Orthorhombic AgNiAsO4 from first principles

The starting structure is that of NaFePO4 (Cmcm), with Fe replaced by Ni, Na replaced by Ag, and P replaced by As.

VASP relaxed the atoms and the lattice in PBE+U, with PBE PAW potentials (O, Ni_pv, As, Ag), a 520 eV cutoff, Gaussian smearing of 0.05 eV, U = 6.2 eV on Ni d and 4×3×3 k-points along the computed cell's own vectors. r2SCAN was run once at that geometry, with no U, from the same starting spins. The spins are collinear and spin–orbit coupling is left out, so no moment has an orbital part. An atom's moment is the part within a sphere round it, so the atoms' moments needn't add up to the cell's. In a test, such moments on V to Ni lay typically 0.2 to 0.4 μB from measured ordered moments. In a test, a search of spin orders like the one below ended with antiparallel spins for three in four known antiferromagnets, and with parallel ones for seven in eight ferromagnets.

Computing times, on virtual CPUs of a shared server
Method | k-points | Work | Runs | Total CPU time
PBE+U (VASP) | 4×3×3 | 1 cell of 28 atoms, relaxed | 7 | 5.6 h
r2SCAN (VASP) | 4×3×3 | 1 cell of 28 atoms, fixed geometry | 1 | 80 min
A total includes any relaxation, mostly from another method's geometry, and further runs for band edges, spin states, other properties or references, whose cells and meshes can differ.

The PBE+U formation energy is against the pure elements, each relaxed by the same method but with no U on Ni. It includes the fitted corrections of Wang et al. (2021) that the Materials Project uses: −0.687 eV for each O and −2.541 eV for each Ni. In a test on known compounds, such values lay typically 0.05 eV per atom from measured enthalpies, and over 0.18 in one case of ten. It doesn't show whether the crystal is stable against other compounds.

The crystal is orthorhombic (Cmcm). Its 28-atom cell in JSON:
{"lattice_angstrom": [[-2.7773, 4.5363, 0.0], [0.0, 0.0, -6.8384], [-8.3319, -4.5363, 0.0]], "species": ["O", "O", "O", "O", "O", "O", "O", "O", "O", "O", "O", "O", "O", "O", "O", "O", "Ni", "Ni", "Ni", "Ni", "As", "As", "As", "As", "Ag", "Ag", "Ag", "Ag"], "fractional": [[0.6965, 0.25, 0.6004], [0.5524, 0.75, 0.6485], [0.9476, 0.25, 0.8515], [0.8035, 0.75, 0.8996], [0.4218, 0.0494, 0.8594], [0.4218, 0.4506, 0.8594], [0.0782, 0.5494, 0.6406], [0.0782, 0.9506, 0.6406], [0.1965, 0.25, 0.1004], [0.0524, 0.75, 0.1485], [0.4476, 0.25, 0.3515], [0.3035, 0.75, 0.3996], [0.9218, 0.0494, 0.3594], [0.9218, 0.4506, 0.3594], [0.5782, 0.5494, 0.1406], [0.5782, 0.9506, 0.1406], [0.75, 0.0, 0.75], [0.75, 0.5, 0.75], [0.25, 0.0, 0.25], [0.25, 0.5, 0.25], [0.2529, 0.25, 0.9157], [0.2471, 0.75, 0.5843], [0.7529, 0.25, 0.4157], [0.7471, 0.75, 0.0843], [0.2624, 0.75, 0.9125], [0.2376, 0.25, 0.5875], [0.7624, 0.75, 0.4125], [0.7376, 0.25, 0.0875]]}

Spin moments in μB, in the same order of atoms:
PBE+U: 0.03 0.04 0.04 0.03 0.01 0.01 0.01 0.01 −0.03 −0.04 −0.04 −0.03 −0.01 −0.01 −0.01 −0.01 1.82 1.82 −1.82 −1.82 0.01 0.01 −0.01 −0.01 0.00 0.00 0.00 0.00
r2SCAN: 0.05 0.06 0.06 0.05 0.02 0.02 0.02 0.02 −0.05 −0.06 −0.06 −0.05 −0.02 −0.02 −0.02 −0.02 1.72 1.72 −1.72 −1.72 0.01 0.01 −0.01 −0.01 0.00 0.00 0.00 0.00

Property | Method and value
Net spin moment of the 28-atom cell | PBE+U gives 0.00 μB, r2SCAN gives 0.00 μB
Formation energy | PBE+U gives −1.266 eV/atom
Volume | PBE+U gives 12.31 Å³ per atom

In PBE+U the state given has antiparallel spins that cancel, and a gap at the computed k-points. Its spins started with sizes of 3 μB on Ni. The cell was doubled to hold this order. The crystal was first relaxed from a start with parallel spins, and two other patterns of signs were then tried at that geometry. The lower lay 3 meV per atom of Ni below the first state, so it was relaxed in its turn and is the one given. The first had parallel spins, with a net moment of 8.00 μB for this cell. So small a difference leaves the true order open. The relaxation kept the symmetry of the atoms and their starting spins. Any distortions of under 0.02 Å were then averaged out.